Relaxed structures: ScGaAl2N4

In ScGaAl2N4, every N atom was replaced by P, As or Sb. Each began in the structure of ScGaAl2N4, and the atoms and the lattice relaxed within its symmetry.

ScGaAl2P4 (P4/mmm), relaxed in r2SCAN (VASP):
{"group": "P4/mmm", "cell": {"a": 3.643, "c": 10.27}, "sites": [["Al", "2g", 0, 0, 0.2534], ["Ga", "1d", 0.5, 0.5, 0.5], ["P", "1a", 0, 0, 0], ["P", "1b", 0, 0, 0.5], ["P", "2h", 0.5, 0.5, 0.2592], ["Sc", "1c", 0.5, 0.5, 0]]}

ScGaAl2As4 (P4/mmm), relaxed in r2SCAN (VASP):
{"group": "P4/mmm", "cell": {"a": 3.775, "c": 10.724}, "sites": [["Al", "2g", 0, 0, 0.2528], ["As", "1a", 0, 0, 0], ["As", "1b", 0, 0, 0.5], ["As", "2h", 0.5, 0.5, 0.2575], ["Ga", "1d", 0.5, 0.5, 0.5], ["Sc", "1c", 0.5, 0.5, 0]]}
